Relaxed structures: SrHg

In SrHg, one Hg atom in 16 was replaced by Ga, Ag or In. All runs used one cell of 32 atoms, in which the atoms and the lattice relaxed.

SrHg (Pm-3m), relaxed in r2SCAN:
{"group": "Pm-3m", "cell": {"a": 3.966}, "sites": [["Hg", "1a", 0, 0, 0], ["Sr", "1b", 0.5, 0.5, 0.5]]}

SrHg (Pm-3m), relaxed in r2SCAN+D3(BJ)-ATM:
{"group": "Pm-3m", "cell": {"a": 3.938}, "sites": [["Hg", "1a", 0, 0, 0], ["Sr", "1b", 0.5, 0.5, 0.5]]}

Ga substituting for Hg in SrHg (Pm-3m), 1 in 16, relaxed in r2SCAN:
{"group": "Fm-3m", "cell": {"a": 15.847}, "sites": [["Ga", "4a", 0, 0, 0], ["Hg", "4b", 0, 0, 0.5], ["Hg", "8c", 0.25, 0.25, 0.25], ["Hg", "24d", 0, 0.25, 0.25], ["Hg", "24e", 0, 0, 0.2497], ["Sr", "32f", 0.1239, 0.1239, 0.1239], ["Sr", "32f", 0.1254, 0.1254, 0.3746]]}

Ga substituting for Hg in SrHg (Pm-3m), 1 in 16, relaxed in PBE:
{"group": "Fm-3m", "cell": {"a": 16.033}, "sites": [["Ga", "4a", 0, 0, 0], ["Hg", "4b", 0, 0, 0.5], ["Hg", "8c", 0.25, 0.25, 0.25], ["Hg", "24d", 0, 0.25, 0.25], ["Hg", "24e", 0, 0, 0.2492], ["Sr", "32f", 0.1238, 0.1238, 0.1238], ["Sr", "32f", 0.1255, 0.1255, 0.3745]]}

Ag substituting for Hg in SrHg (Pm-3m), 1 in 16, relaxed in r2SCAN:
{"group": "Fm-3m", "cell": {"a": 15.849}, "sites": [["Ag", "4a", 0, 0, 0], ["Hg", "4b", 0, 0, 0.5], ["Hg", "8c", 0.25, 0.25, 0.25], ["Hg", "24d", 0, 0.25, 0.25], ["Hg", "24e", 0, 0, 0.2503], ["Sr", "32f", 0.1246, 0.1246, 0.1246], ["Sr", "32f", 0.1249, 0.1249, 0.3751]]}

Ag substituting for Hg in SrHg (Pm-3m), 1 in 16, relaxed in PBE:
{"group": "Fm-3m", "cell": {"a": 16.036}, "sites": [["Ag", "4a", 0, 0, 0], ["Hg", "4b", 0, 0, 0.5], ["Hg", "8c", 0.25, 0.25, 0.25], ["Hg", "24d", 0, 0.25, 0.25], ["Hg", "24e", 0, 0, 0.2499], ["Sr", "32f", 0.1246, 0.1246, 0.1246], ["Sr", "32f", 0.1249, 0.1249, 0.3751]]}

In substituting for Hg in SrHg (Pm-3m), 1 in 16, relaxed in r2SCAN:
{"group": "Fm-3m", "cell": {"a": 15.892}, "sites": [["Hg", "4b", 0, 0, 0.5], ["Hg", "8c", 0.25, 0.25, 0.25], ["Hg", "24d", 0, 0.25, 0.25], ["Hg", "24e", 0, 0, 0.2473], ["In", "4a", 0, 0, 0], ["Sr", "32f", 0.1248, 0.1248, 0.3752], ["Sr", "32f", 0.1261, 0.1261, 0.1261]]}

In substituting for Hg in SrHg (Pm-3m), 1 in 16, relaxed in PBE:
{"group": "Fm-3m", "cell": {"a": 16.078}, "sites": [["Hg", "4b", 0, 0, 0.5], ["Hg", "8c", 0.25, 0.25, 0.25], ["Hg", "24d", 0, 0.25, 0.25], ["Hg", "24e", 0, 0, 0.2473], ["In", "4a", 0, 0, 0], ["Sr", "32f", 0.1249, 0.1249, 0.3751], ["Sr", "32f", 0.1259, 0.1259, 0.1259]]}

In substituting for Hg in SrHg (Pm-3m), 1 in 16, relaxed in r2SCAN+D3(BJ)-ATM:
{"group": "Fm-3m", "cell": {"a": 15.782}, "sites": [["Hg", "4b", 0, 0, 0.5], ["Hg", "8c", 0.25, 0.25, 0.25], ["Hg", "24d", 0, 0.25, 0.25], ["Hg", "24e", 0, 0, 0.2474], ["In", "4a", 0, 0, 0], ["Sr", "32f", 0.1248, 0.1248, 0.3752], ["Sr", "32f", 0.1262, 0.1262, 0.1262]]}
